Crystal record: Hf4Ge4SeS3 (I4mm)

This crystal was derived from HfGeSe (P4/nmm) by replacing 75% of the Se by S in an ordered pattern.

Method
The geometry is from r2SCAN (our DFT code, 500 eV cutoff) under symmetry constraints. Values from PBEsol (our DFT code), the machine-learned potential PET-OMat-S and LDA (GPAW) follow a separate relaxation.

Computing times, on virtual CPUs of a shared AMD EPYC server
Method | k-points | One run
r2SCAN (our DFT code) | 6×6×6 | 93 s on 1 CPU
PBEsol (our DFT code) | 6×6×6 | 72 s on 1 CPU
LDA (GPAW) | 6×6×6 | not given
MVS (VASP) | 6×6×6 | not given
HISS (our DFT code) | 6×6×6 | 70 s on 12 CPUs
HSE06 (our DFT code) | 6×6×6 | 61 s on 12 CPUs
PET-OMat-S | n/a | under 1 s on 1 CPU
One run is the wall time to compute the 12-atom cell from scratch, at fixed geometry with those k-points, plus any analysis of its bands, orbitals and charges, which differs between methods.

The formation energy's elemental references include the S8 molecule. The density of states is a broadened average over interpolated bands, and can be 20% or more from the value at the Fermi level itself.

Structure
The crystal is tetragonal, I4mm (No. 107), with a = 5.158 Å, c = 16.010 Å. Its sites are Ge 8c (0.250, 0.250, 0.2503); S 2a (0, 0, 0.0611), 4b (0, 1/2, 0.4391); Se 2a (0, 0, 0.5582); Hf 2a (0, 0, 0.8868), 2a (0, 0, 0.3838), 4b (0, 1/2, 0.1153).

Stability
At 0 K, r2SCAN finds no imaginary vibration at the zone centre. Its r2SCAN energy of mixing from HfGeSe and HfGeS in the P4/nmm structure is +10 meV/atom.

Properties
Property | r2SCAN | PBEsol | PET-OMat-S | LDA
Formation energy (eV/atom) | −1.157 | −1.129 | −1.018 | −1.204
Volume per atom (Å³) | 17.75 | 17.29 | 17.92 | 16.86
Bulk modulus (GPa) | n/a | 133 | 119 | n/a
Density of states within 0.4 eV of E_F (states/eV per atom) | 0.09 | 0.12 | n/a | 0.12
Shear modulus (GPa) | n/a | 88 | 76 | n/a
Debye temperature from elasticity (K) | n/a | 389 | 364 | n/a

It has no band gap in r2SCAN, and the states at the Fermi level are mainly Hf d. With 8×8×8 k-points in place of 6×6×6, r2SCAN gives a density of states within 0.4 eV of E_F of 0.14 states/eV per atom.